Relaxed structures: Mg2Zn3SSe4

In Mg2Zn3SSe4, one Mg atom in 8 (site 2 of 2) was replaced by Ag, Cd or Bi. All runs used one cell of 40 atoms, in which the atoms and the lattice relaxed.

Mg2Zn3SSe4 (R3m), relaxed in vdW-DF3-opt2 (Quantum ESPRESSO):
{"group": "R3m", "cell": {"a": 4.039, "c": 49.873}, "sites": [["Mg", "3a", 0, 0, 0.2025], ["Mg", "3a", 0, 0, 0.7981], ["S", "3a", 0, 0, 0.951], ["Se", "3a", 0, 0, 0.151], ["Se", "3a", 0, 0, 0.3474], ["Se", "3a", 0, 0, 0.555], ["Se", "3a", 0, 0, 0.7464], ["Zn", "3a", 0, 0, 0.3966], ["Zn", "3a", 0, 0, 0.6043], ["Zn", "3a", 0, 0, 0.9978]]}

Mg2Zn3SSe4 (R3m), relaxed in r2SCAN+rVV10 (our DFT code):
{"group": "R3m", "cell": {"a": 4.019, "c": 49.641}, "sites": [["Mg", "3a", 0, 0, 0.202], ["Mg", "3a", 0, 0, 0.7975], ["S", "3a", 0, 0, 0.049], ["Se", "3a", 0, 0, 0.2537], ["Se", "3a", 0, 0, 0.4449], ["Se", "3a", 0, 0, 0.6526], ["Se", "3a", 0, 0, 0.8491], ["Zn", "3a", 0, 0, 0.0021], ["Zn", "3a", 0, 0, 0.3957], ["Zn", "3a", 0, 0, 0.6035]]}

Ag substituting for Mg (site 2 of 2) in Mg2Zn3SSe4 (R3m), 1 in 8, spin-polarized, relaxed in r2SCAN (our DFT code):
{"group": "R3m", "cell": {"a": 8.04, "c": 50.204}, "sites": [["Ag", "3a", 0, 0, 0.7971], ["Mg", "3a", 0, 0, 0.2023], ["Mg", "9b", 0.001, 0.5005, 0.2031], ["Mg", "9b", 0.0021, 0.5011, 0.7974], ["S", "3a", 0, 0, 0.9509], ["S", "9b", 0.0006, 0.5003, 0.9513], ["Se", "3a", 0, 0, 0.151], ["Se", "3a", 0, 0, 0.3476], ["Se", "3a", 0, 0, 0.556], ["Se", "3a", 0, 0, 0.7455], ["Se", "9b", 0.0006, 0.5003, 0.7462], ["Se", "9b", 0.0068, 0.5034, 0.152], ["Se", "9b", 0.1671, 0.3342, 0.6805], ["Se", "9b", 0.1671, 0.3343, 0.8887], ["Zn", "3a", 0, 0, 0.3964], ["Zn", "3a", 0, 0, 0.6047], ["Zn", "3a", 0, 0, 0.9973], ["Zn", "9b", 0.0003, 0.5001, 0.9977], ["Zn", "9b", 0.0016, 0.5008, 0.396], ["Zn", "9b", 0.167, 0.3339, 0.9376]]}

Ag substituting for Mg (site 2 of 2) in Mg2Zn3SSe4 (R3m), 1 in 8, spin-polarized, relaxed in PBEsol (our DFT code):
{"group": "R3m", "cell": {"a": 7.987, "c": 50.086}, "sites": [["Ag", "3a", 0, 0, 0.203], ["Mg", "3a", 0, 0, 0.7976], ["Mg", "9b", 0.1671, 0.3343, 0.1304], ["Mg", "9b", 0.1675, 0.335, 0.5363], ["S", "3a", 0, 0, 0.0489], ["S", "9b", 0.1669, 0.3338, 0.382], ["Se", "3a", 0, 0, 0.2541], ["Se", "3a", 0, 0, 0.4436], ["Se", "3a", 0, 0, 0.6525], ["Se", "3a", 0, 0, 0.8488], ["Se", "9b", 0.0005, 0.5003, 0.6528], ["Se", "9b", 0.0006, 0.5003, 0.4441], ["Se", "9b", 0.167, 0.3339, 0.5876], ["Se", "9b", 0.1687, 0.3373, 0.1815], ["Zn", "3a", 0, 0, 0.0026], ["Zn", "3a", 0, 0, 0.3951], ["Zn", "3a", 0, 0, 0.6039], ["Zn", "9b", 0.0004, 0.5002, 0.3955], ["Zn", "9b", 0.1668, 0.3336, 0.3357], ["Zn", "9b", 0.1679, 0.3358, 0.9375]]}

Ag substituting for Mg (site 2 of 2) in Mg2Zn3SSe4 (R3m), 1 in 8, spin-polarized, relaxed in r2SCAN+rVV10 (our DFT code):
{"group": "R3m", "cell": {"a": 8.003, "c": 50.043}, "sites": [["Ag", "3a", 0, 0, 0.7031], ["Mg", "3a", 0, 0, 0.2977], ["Mg", "9b", 0.1671, 0.3342, 0.6303], ["Mg", "9b", 0.1677, 0.3354, 0.036], ["S", "3a", 0, 0, 0.5491], ["S", "9b", 0.1669, 0.3339, 0.882], ["Se", "3a", 0, 0, 0.1524], ["Se", "3a", 0, 0, 0.3489], ["Se", "3a", 0, 0, 0.7546], ["Se", "3a", 0, 0, 0.9439], ["Se", "9b", 0.001, 0.5005, 0.1528], ["Se", "9b", 0.001, 0.5005, 0.9445], ["Se", "9b", 0.1669, 0.3339, 0.0872], ["Se", "9b", 0.1698, 0.3396, 0.6814], ["Zn", "3a", 0, 0, 0.1037], ["Zn", "3a", 0, 0, 0.5027], ["Zn", "3a", 0, 0, 0.8952], ["Zn", "9b", 0.0006, 0.5003, 0.8957], ["Zn", "9b", 0.1668, 0.3336, 0.8356], ["Zn", "9b", 0.1674, 0.3348, 0.4374]]}

Cd substituting for Mg (site 2 of 2) in Mg2Zn3SSe4 (R3m), 1 in 8, relaxed in r2SCAN (our DFT code):
{"group": "R3m", "cell": {"a": 8.081, "c": 49.937}, "sites": [["Cd", "3a", 0, 0, 0.7025], ["Mg", "3a", 0, 0, 0.2977], ["Mg", "9b", 0.1669, 0.3338, 0.6304], ["Mg", "9b", 0.167, 0.334, 0.0353], ["S", "3a", 0, 0, 0.5492], ["S", "9b", 0.1668, 0.3337, 0.8822], ["Se", "3a", 0, 0, 0.1525], ["Se", "3a", 0, 0, 0.3492], ["Se", "3a", 0, 0, 0.7552], ["Se", "3a", 0, 0, 0.9445], ["Se", "9b", 0.0007, 0.5004, 0.1528], ["Se", "9b", 0.0008, 0.5004, 0.9449], ["Se", "9b", 0.1667, 0.3334, 0.087], ["Se", "9b", 0.1709, 0.3417, 0.6817], ["Zn", "3a", 0, 0, 0.1035], ["Zn", "3a", 0, 0, 0.5025], ["Zn", "3a", 0, 0, 0.8955], ["Zn", "9b", 0.0005, 0.5002, 0.8958], ["Zn", "9b", 0.0022, 0.5011, 0.1038], ["Zn", "9b", 0.1668, 0.3337, 0.8355]]}

Cd substituting for Mg (site 2 of 2) in Mg2Zn3SSe4 (R3m), 1 in 8, relaxed in PBEsol (our DFT code):
{"group": "R3m", "cell": {"a": 8.034, "c": 49.812}, "sites": [["Cd", "3a", 0, 0, 0.2026], ["Mg", "3a", 0, 0, 0.7976], ["Mg", "9b", 0.1668, 0.3336, 0.1304], ["Mg", "9b", 0.1671, 0.3342, 0.5358], ["S", "3a", 0, 0, 0.049], ["S", "9b", 0.1668, 0.3336, 0.3821], ["Se", "3a", 0, 0, 0.2551], ["Se", "3a", 0, 0, 0.4441], ["Se", "3a", 0, 0, 0.6526], ["Se", "3a", 0, 0, 0.8491], ["Se", "9b", 0, 0.5, 0.2541], ["Se", "9b", 0.0004, 0.5002, 0.6528], ["Se", "9b", 0.0007, 0.5004, 0.4444], ["Se", "9b", 0.1705, 0.341, 0.1817], ["Zn", "3a", 0, 0, 0.0024], ["Zn", "3a", 0, 0, 0.3952], ["Zn", "3a", 0, 0, 0.6038], ["Zn", "9b", 0.0003, 0.5002, 0.3954], ["Zn", "9b", 0.0015, 0.5008, 0.604], ["Zn", "9b", 0.1668, 0.3336, 0.3355]]}

Cd substituting for Mg (site 2 of 2) in Mg2Zn3SSe4 (R3m), 1 in 8, relaxed in vdW-DF3-opt2 (Quantum ESPRESSO):
{"group": "R3m", "cell": {"a": 8.087, "c": 50.007}, "sites": [["Cd", "3a", 0, 0, 0.2975], ["Mg", "3a", 0, 0, 0.7023], ["Mg", "9b", 0.0004, 0.5002, 0.703], ["Mg", "9b", 0.0009, 0.5005, 0.2979], ["S", "3a", 0, 0, 0.4508], ["S", "9b", 0.0003, 0.5002, 0.4511], ["Se", "3a", 0, 0, 0.0555], ["Se", "3a", 0, 0, 0.2448], ["Se", "3a", 0, 0, 0.6509], ["Se", "3a", 0, 0, 0.8475], ["Se", "9b", 0, 0.5, 0.2464], ["Se", "9b", 0.0091, 0.5046, 0.6517], ["Se", "9b", 0.167, 0.3341, 0.1805], ["Se", "9b", 0.1671, 0.3342, 0.3885], ["Zn", "3a", 0, 0, 0.1046], ["Zn", "3a", 0, 0, 0.4975], ["Zn", "3a", 0, 0, 0.8965], ["Zn", "9b", 0.0003, 0.5002, 0.4978], ["Zn", "9b", 0.1669, 0.3338, 0.4376], ["Zn", "9b", 0.1678, 0.3356, 0.2295]]}

Cd substituting for Mg (site 2 of 2) in Mg2Zn3SSe4 (R3m), 1 in 8, relaxed in r2SCAN+rVV10 (our DFT code):
{"group": "R3m", "cell": {"a": 8.045, "c": 49.767}, "sites": [["Cd", "3a", 0, 0, 0.7027], ["Mg", "3a", 0, 0, 0.2977], ["Mg", "9b", 0.1669, 0.3337, 0.6304], ["Mg", "9b", 0.167, 0.334, 0.0354], ["S", "3a", 0, 0, 0.5492], ["S", "9b", 0.1668, 0.3337, 0.8822], ["Se", "3a", 0, 0, 0.1525], ["Se", "3a", 0, 0, 0.3492], ["Se", "3a", 0, 0, 0.7553], ["Se", "3a", 0, 0, 0.9444], ["Se", "9b", 0.0008, 0.5004, 0.1528], ["Se", "9b", 0.0008, 0.5004, 0.9448], ["Se", "9b", 0.1667, 0.3333, 0.087], ["Se", "9b", 0.1708, 0.3415, 0.6817], ["Zn", "3a", 0, 0, 0.1035], ["Zn", "3a", 0, 0, 0.5025], ["Zn", "3a", 0, 0, 0.8954], ["Zn", "9b", 0.0005, 0.5002, 0.8956], ["Zn", "9b", 0.0023, 0.5012, 0.1039], ["Zn", "9b", 0.1668, 0.3336, 0.8355]]}

Bi substituting for Mg (site 2 of 2) in Mg2Zn3SSe4 (R3m), 1 in 8, spin-polarized, relaxed in r2SCAN (our DFT code):
{"group": "R3m", "cell": {"a": 8.07, "c": 50.756}, "sites": [["Bi", "3a", 0, 0, 0.7086], ["Mg", "3a", 0, 0, 0.2977], ["Mg", "9b", 0.167, 0.334, 0.0347], ["Mg", "9b", 0.1686, 0.3371, 0.6284], ["S", "3a", 0, 0, 0.5504], ["S", "9b", 0.1677, 0.3355, 0.8814], ["Se", "3a", 0, 0, 0.1517], ["Se", "3a", 0, 0, 0.3488], ["Se", "3a", 0, 0, 0.7646], ["Se", "3a", 0, 0, 0.9418], ["Se", "9b", 0.0033, 0.5017, 0.9441], ["Se", "9b", 0.0067, 0.5033, 0.154], ["Se", "9b", 0.167, 0.334, 0.0864], ["Se", "9b", 0.176, 0.352, 0.679], ["Zn", "3a", 0, 0, 0.1034], ["Zn", "3a", 0, 0, 0.5049], ["Zn", "3a", 0, 0, 0.8939], ["Zn", "9b", 0.0028, 0.5014, 0.8957], ["Zn", "9b", 0.0129, 0.5064, 0.1057], ["Zn", "9b", 0.1674, 0.3349, 0.8354]]}

Bi substituting for Mg (site 2 of 2) in Mg2Zn3SSe4 (R3m), 1 in 8, spin-polarized, relaxed in PBEsol (our DFT code):
{"group": "R3m", "cell": {"a": 8.035, "c": 50.575}, "sites": [["Bi", "3a", 0, 0, 0.7066], ["Mg", "3a", 0, 0, 0.2977], ["Mg", "9b", 0.1681, 0.3363, 0.0359], ["Mg", "9b", 0.1684, 0.3367, 0.6282], ["S", "3a", 0, 0, 0.5501], ["S", "9b", 0.1676, 0.3352, 0.8815], ["Se", "3a", 0, 0, 0.1521], ["Se", "3a", 0, 0, 0.3488], ["Se", "3a", 0, 0, 0.763], ["Se", "3a", 0, 0, 0.9416], ["Se", "9b", 0.0035, 0.5017, 0.9437], ["Se", "9b", 0.0052, 0.5026, 0.1539], ["Se", "9b", 0.1669, 0.3338, 0.0872], ["Se", "9b", 0.1775, 0.355, 0.6792], ["Zn", "3a", 0, 0, 0.1039], ["Zn", "3a", 0, 0, 0.5046], ["Zn", "3a", 0, 0, 0.8935], ["Zn", "9b", 0.0023, 0.5012, 0.8952], ["Zn", "9b", 0.0109, 0.5055, 0.1058], ["Zn", "9b", 0.1674, 0.3347, 0.8355]]}

Bi substituting for Mg (site 2 of 2) in Mg2Zn3SSe4 (R3m), 1 in 8, spin-polarized, relaxed in r2SCAN+rVV10 (our DFT code):
{"group": "R3m", "cell": {"a": 8.032, "c": 50.599}, "sites": [["Bi", "3a", 0, 0, 0.7912], ["Mg", "3a", 0, 0, 0.2022], ["Mg", "9b", 0.0005, 0.5002, 0.7985], ["Mg", "9b", 0.0037, 0.5019, 0.205], ["S", "3a", 0, 0, 0.9494], ["S", "9b", 0.0022, 0.5011, 0.952], ["Se", "3a", 0, 0, 0.1512], ["Se", "3a", 0, 0, 0.3484], ["Se", "3a", 0, 0, 0.5584], ["Se", "3a", 0, 0, 0.735], ["Se", "9b", 0.0005, 0.5003, 0.7469], ["Se", "9b", 0.0178, 0.5089, 0.1544], ["Se", "9b", 0.1685, 0.3369, 0.8893], ["Se", "9b", 0.1702, 0.3405, 0.6793], ["Zn", "3a", 0, 0, 0.3966], ["Zn", "3a", 0, 0, 0.6063], ["Zn", "3a", 0, 0, 0.9949], ["Zn", "9b", 0.0014, 0.5007, 0.9981], ["Zn", "9b", 0.1682, 0.3364, 0.9377], ["Zn", "9b", 0.1734, 0.3468, 0.7276]]}
